Relaxed structures: CeO2

Hydrostatic pressure was applied to CeO2. The atoms and the lattice relaxed at each pressure.

CeO2 (Fm-3m), relaxed in MS2 (VASP):
{"group": "Fm-3m", "cell": {"a": 5.414}, "sites": [["Ce", "4a", 0, 0, 0], ["O", "8c", 0.25, 0.25, 0.25]]}

CeO2 (Fm-3m), at 2 GPa, relaxed in PBEsol (VASP):
{"group": "Fm-3m", "cell": {"a": 5.38}, "sites": [["Ce", "4a", 0, 0, 0], ["O", "8c", 0.25, 0.25, 0.25]]}

CeO2 (Fm-3m), at 2 GPa, relaxed in LDA (GPAW):
{"group": "Fm-3m", "cell": {"a": 5.349}, "sites": [["Ce", "4a", 0, 0, 0], ["O", "8c", 0.25, 0.25, 0.25]]}

CeO2 (Fm-3m), at 2 GPa, relaxed in MS2 (VASP):
{"group": "Fm-3m", "cell": {"a": 5.396}, "sites": [["Ce", "4a", 0, 0, 0], ["O", "8c", 0.25, 0.25, 0.25]]}

CeO2 (Fm-3m), at 2 GPa, relaxed in rev-vdW-DF2 (CP2K):
{"group": "Fm-3m", "cell": {"a": 5.443}, "sites": [["Ce", "4a", 0, 0, 0], ["O", "8c", 0.25, 0.25, 0.25]]}

CeO2 (Fm-3m), at 4 GPa, relaxed in PBEsol (VASP):
{"group": "Fm-3m", "cell": {"a": 5.362}, "sites": [["Ce", "4a", 0, 0, 0], ["O", "8c", 0.25, 0.25, 0.25]]}

CeO2 (Fm-3m), at 4 GPa, relaxed in LDA (GPAW):
{"group": "Fm-3m", "cell": {"a": 5.332}, "sites": [["Ce", "4a", 0, 0, 0], ["O", "8c", 0.25, 0.25, 0.25]]}

CeO2 (Fm-3m), at 4 GPa, relaxed in MS2 (VASP):
{"group": "Fm-3m", "cell": {"a": 5.378}, "sites": [["Ce", "4a", 0, 0, 0], ["O", "8c", 0.25, 0.25, 0.25]]}

CeO2 (Fm-3m), at 4 GPa, relaxed in rev-vdW-DF2 (CP2K):
{"group": "Fm-3m", "cell": {"a": 5.423}, "sites": [["Ce", "4a", 0, 0, 0], ["O", "8c", 0.25, 0.25, 0.25]]}

CeO2 (Fm-3m), at 6 GPa, relaxed in PBEsol (VASP):
{"group": "Fm-3m", "cell": {"a": 5.346}, "sites": [["Ce", "4a", 0, 0, 0], ["O", "8c", 0.25, 0.25, 0.25]]}

CeO2 (Fm-3m), at 6 GPa, relaxed in LDA (GPAW):
{"group": "Fm-3m", "cell": {"a": 5.317}, "sites": [["Ce", "4a", 0, 0, 0], ["O", "8c", 0.25, 0.25, 0.25]]}

CeO2 (Fm-3m), at 6 GPa, relaxed in MS2 (VASP):
{"group": "Fm-3m", "cell": {"a": 5.362}, "sites": [["Ce", "4a", 0, 0, 0], ["O", "8c", 0.25, 0.25, 0.25]]}

CeO2 (Fm-3m), at 6 GPa, relaxed in rev-vdW-DF2 (CP2K):
{"group": "Fm-3m", "cell": {"a": 5.405}, "sites": [["Ce", "4a", 0, 0, 0], ["O", "8c", 0.25, 0.25, 0.25]]}
